Relaxed structures: AlBN2

The outermost plane of Al on both faces of a (11-20) film of AlBN2 was replaced by Sc, As or Sb. The film has 24 atoms in its cell. They relaxed, at the in-plane lattice that an earlier step gave it.

A (11-20) film of AlBN2, about 8 Å thick ({110} on the underlying cubic axes), relaxed in PBEsol:
24
Lattice="4.9515 0.0006 0 -1.6357 4.6491 0 0 0 20.1169" pbc="T T F"
N -0.543 2.417 6.348
Al 4.091 0.655 6.519
N 0.861 4.501 6.841
B 0.658 3.014 6.922
Al 3.318 2.905 7.787
N 0.187 0.055 7.869
N 1.557 2.247 7.946
B 1.627 0.538 7.975
Al 4.112 0.551 9.334
N -0.7 2.373 9.307
B 0.741 2.872 9.411
N 0.68 4.607 9.424
B 1.559 0.547 10.706
N 1.498 2.282 10.693
N 0.118 0.048 10.81
Al 3.294 2.876 10.783
B 0.809 2.862 12.142
N -0.631 2.38 12.248
N 0.74 4.572 12.171
Al 4.136 0.58 12.33
B 1.476 0.69 13.195
N 1.679 2.176 13.275
Al 3.273 2.98 13.598
N 0.275 0.093 13.768

A (11-20) film of AlBN2, about 8 Å thick ({110} on the underlying cubic axes), with Sc for the outermost Al, relaxed in PBEsol:
24
Lattice="4.9515 0.0006 0 -1.6357 4.6491 0 0 0 20.4215" pbc="T T F"
Sc 4.289 0.478 6.268
N -0.534 2.461 6.496
N 0.848 4.554 6.996
B 0.647 3.07 7.103
N 0.16 0.053 8.027
Al 3.314 2.862 7.961
B 1.595 0.541 8.145
N 1.523 2.284 8.122
Al 4.09 0.552 9.458
N -0.718 2.374 9.476
B 0.718 2.884 9.569
N 0.657 4.623 9.571
N 0.099 0.05 10.946
B 1.536 0.56 10.852
N 1.475 2.299 10.85
Al 3.272 2.877 10.964
B 0.778 2.865 12.276
N 0.706 4.608 12.299
N -0.658 2.377 12.395
Al 4.131 0.537 12.46
B 1.465 0.745 13.318
N 1.666 2.229 13.425
N 0.284 0.136 13.925
Sc 3.471 2.803 14.153

A (11-20) film of AlBN2, about 8 Å thick ({110} on the underlying cubic axes), with As for the outermost Al, relaxed in PBEsol:
24
Lattice="4.9515 0.0006 0 -1.6357 4.6491 0 0 0 20.4215" pbc="T T F"
As 4.228 0.527 6.336
N -0.537 2.399 6.561
N 0.859 4.549 7.018
B 0.667 3.022 7.105
N 0.164 0.067 7.995
Al 3.311 2.888 7.952
B 1.624 0.558 8.133
N 1.55 2.264 8.118
Al 4.085 0.564 9.454
N -0.724 2.385 9.481
B 0.715 2.887 9.574
N 0.649 4.626 9.576
B 1.532 0.562 10.848
N 1.467 2.301 10.846
N 0.093 0.06 10.941
Al 3.267 2.888 10.967
B 0.806 2.882 12.288
N 0.732 4.589 12.304
N -0.654 2.392 12.427
Al 4.129 0.563 12.47
B 1.485 0.698 13.316
N 1.677 2.224 13.404
N 0.281 0.075 13.86
As 3.41 2.852 14.085

A (11-20) film of AlBN2, about 8 Å thick ({110} on the underlying cubic axes), with Sb for the outermost Al, relaxed in PBEsol:
24
Lattice="4.9515 0.0006 0 -1.6357 4.6491 0 0 0 20.4215" pbc="T T F"
Sb 4.281 0.474 6.13
N -0.545 2.474 6.525
N 0.82 4.551 7.006
B 0.649 3.052 7.105
N 0.173 0.052 8.008
Al 3.315 2.872 7.969
B 1.617 0.551 8.148
N 1.536 2.278 8.12
Al 4.089 0.553 9.449
N -0.719 2.372 9.486
B 0.72 2.88 9.569
N 0.654 4.625 9.577
N 1.472 2.301 10.845
N 0.099 0.048 10.936
B 1.538 0.556 10.853
Al 3.271 2.877 10.972
B 0.799 2.875 12.274
N 0.718 4.603 12.301
N -0.645 2.377 12.413
Al 4.133 0.548 12.453
B 1.467 0.728 13.316
N 1.638 2.226 13.415
N 0.273 0.15 13.897
Sb 3.463 2.799 14.291
